Orthorhombic AsNbO4 from first principles

AsNbO4 was built from BiNbO4 (Cmmm; itself made from TiO2 by substitution) by replacing Bi by As.

VASP relaxed the cell in PBEsol, with PBE PAW potentials (O, As, Nb_sv), a 520 eV cutoff, Gaussian smearing of 0.02 eV. That geometry also served for G0W0@PBE (ABINIT). A copy was also relaxed with the machine-learned potential SevenNet-0.

Computing times, on virtual CPUs of a shared server
Method | k-points | One run
PBEsol (VASP) | 5×5×7 | not given
r2SCAN (GPAW) | 5×5×7 | 2.5 min on 2 CPUs
HSE06@PBE (GPAW) | 3×3×4 | 71 s on 2 CPUs
G0W0@PBE (ABINIT) | 2×2×3 | not given
SevenNet-0 | n/a | under 1 s on 1 CPU
One run is the wall time to compute the 6-atom cell from scratch, at fixed geometry with those k-points, plus any analysis of its bands, orbitals and charges, which differs between methods.

A machine-learned potential finds that this structure, once disturbed, distorts and gains at least 109 meV per atom. The G0W0@PBE k-mesh misses a band edge, which was reached by a step of 0.37 eV along the PBEsol bands.

Property | PBEsol | G0W0@PBE | SevenNet-0
Band gap (eV) | 0.33 | 0.72 | n/a
Formation energy (eV/atom) | −1.968 | n/a | −1.767
Volume per atom (Å³) | 11.87 | n/a | 12.41
Bulk modulus (GPa) | 165 | n/a | 129

In PBEsol the gap is indirect; the valence edge is mainly O p and As s; the conduction edge is mainly Nb d. The hybrid HSE06@PBE in the program GPAW disagrees on the band gap, giving 1.34 eV.

At 0 K, PBEsol finds it unstable, with imaginary vibration at the zone centre (down to 260i cm⁻¹).

data_AsNbO4
_symmetry_space_group_name_H-M 'Cmmm'
_symmetry_Int_Tables_number 65
_cell_length_a 6.711
_cell_length_b 6.844
_cell_length_c 3.1
_cell_angle_alpha 90
_cell_angle_beta 90
_cell_angle_gamma 90
loop_
_atom_site_label
_atom_site_fract_x
_atom_site_fract_y
_atom_site_fract_z
O1 0.2914 0 0.5
O2 0 0.1894 0
Nb1 0 0 0.5
As1 0 0.5 0